Triclinic Ag2HgGeTeSSe2 from first principles

This crystal was modelled from Ag2HgGeS2Se2 (C2) by replacing 50% of the S by Te in an ordered pattern.

HSE06: hybrid DFT (VASP), gave the structure
r2SCAN: meta-GGA DFT (VASP), relaxed for itself
PET-MAD-S 1.6: machine-learned potential, relaxed for itself

Computing times, on virtual CPUs of a shared Intel Xeon server
Method | k-points | One run
HSE06 (VASP) | 3×3×2 | 5.3 min on 6 CPUs
r2SCAN (VASP) | 5×5×4 | 5.4 min on 2 CPUs
SCAN (VASP) | 5×5×4 | 5.4 min on 2 CPUs
TASK (VASP) | 5×5×4 | 4.7 min on 2 CPUs
Hartree-Fock (VASP) | 3×3×2 | 5.8 min on 6 CPUs
PET-MAD-S 1.6 | n/a | under 1 s on 1 CPU
One run is the wall time to compute the 8-atom cell from scratch, at fixed geometry with those k-points, plus any analysis of its bands, orbitals and charges, which differs between methods. Semilocal runs correct the energies, forces and stresses of HSE06 (VASP) for a coarse k-mesh, and a single run's time leaves them out.

Spin-orbit coupling is left out of the properties listed below, though the crystal holds Hg and Te. The formation energy's elemental references include the S8 molecule. The HSE06 k-mesh is coarse, which can put its gap about 0.05 eV off. A review of the runs doubts the band gap from r2SCAN (VASP), as this method may have relaxed the cell to another structure than the given one.

Method | Band gap (eV) | Formation energy (eV/atom) | Volume per atom (Å³) | Bulk modulus (GPa)
HSE06 | 0.61 | −0.262 | 27.15 | n/a
r2SCAN | 0.33 | −0.219 | 26.90 | n/a
PET-MAD-S 1.6 | n/a | −0.225 | 26.88 | 38

In HSE06 the valence edge is mainly Te p and Se p. Hartree-Fock typically makes a semiconductor's gap 5.9 eV too wide. Hartree-Fock in the program VASP disagrees on the band gap, giving 6.47 eV. SCAN in the program VASP disagrees on the band gap, giving 0.00 eV.

At 0 K, PBEsol in the program VASP finds no imaginary vibration at the zone centre.

data_Ag2HgGeTeSSe2
_symmetry_space_group_name_H-M 'P1'
_symmetry_Int_Tables_number 1
_cell_length_a 5.961
_cell_length_b 5.965
_cell_length_c 7.37
_cell_angle_alpha 112.47
_cell_angle_beta 113.48
_cell_angle_gamma 91.47
loop_
_atom_site_label
_atom_site_fract_x
_atom_site_fract_y
_atom_site_fract_z
S1 0.6109 0.1176 0.7699
Te1 0.3955 0.3477 0.2475
Ge1 0.5044 0.9919 0.9789
Se1 0.1485 0.6552 0.7434
Se2 0.8346 0.8792 0.2185
Ag1 0.7478 0.7935 0.5193
Ag2 0.2463 0.2298 0.5197
Hg1 0.0121 0.5163 0.0029